Monoclinic Ca6AsP2I3 from first principles

Ca6AsP2I3 was modelled from Ca2PI (R-3m) by replacing 33.3% of the P by As in an ordered pattern.

Method
The geometry is from PBEsol (VASP, 450 eV cutoff) under symmetry constraints. Single-point runs followed with the hybrid HSE06@PBE (GPAW).

Computing times, on virtual CPUs of a shared Intel Xeon server
Method | k-points | One run
PBEsol (VASP) | 4×4×4 | not given
TASK (GPAW) | 4×4×4 | 14 min on 4 CPUs
HSE06@PBE (GPAW) | 2×2×2 | 88 s on 4 CPUs
One run is the wall time to compute the 12-atom cell from scratch, at fixed geometry with those k-points, plus any analysis of its bands, orbitals and charges, which differs between methods.

Spin-orbit coupling is left out of the properties listed below, though the crystal holds I. The formation energy's elemental references include the I2 molecule and orthorhombic P. The thermal expansion is from quasi-harmonic theory to first order, for the perfect crystal. Against 85 measured crystals, PBEsol's mean coefficient was typically 8% off in insulators and 12% in metals, mostly too low, and one time in ten a quarter off or more. The phonons were computed in supercells, with k-meshes of their own. The learned potential's expansion is only a rough guide: typically 10% off PBEsol's, and at times a third or more.

Structure
The crystal is monoclinic (C2/m). Its primitive cell in POSCAR format:
Ca6AsP2I3
1.0
-0.0001 7.4065 -0.0001
-6.4144 3.7034 -0.0002
-2.138 1.2343 7.3375
As P Ca I
1 2 6 3
Direct
0 0.5 0.5
0.3333 0.8333 0.5
0.6667 0.1667 0.5
0.3387 0.5642 0.3072
0.6613 0.903 0.3072
0 0.2255 0.3075
0.3387 0.097 0.6928
0.6613 0.4358 0.6928
0 0.7745 0.6925
0 0 0
0.3324 0.3338 0
0.6676 0.6662 0

Properties
Property | PBEsol | HSE06@PBE
Band gap (eV) | 1.44 | 2.36
Formation energy (eV/atom) | −1.505 | n/a
Volume per atom (Å³) | 29.05 | n/a
Mean linear thermal expansion coefficient at 300 K (10⁻⁶/K) | 18.9 | n/a

In PBEsol the gap is indirect; the valence edge is mainly P p, As p and Ca d; the conduction edge is mainly Ca d.

Stability
At 0 K, PBEsol finds no imaginary vibration at the zone centre.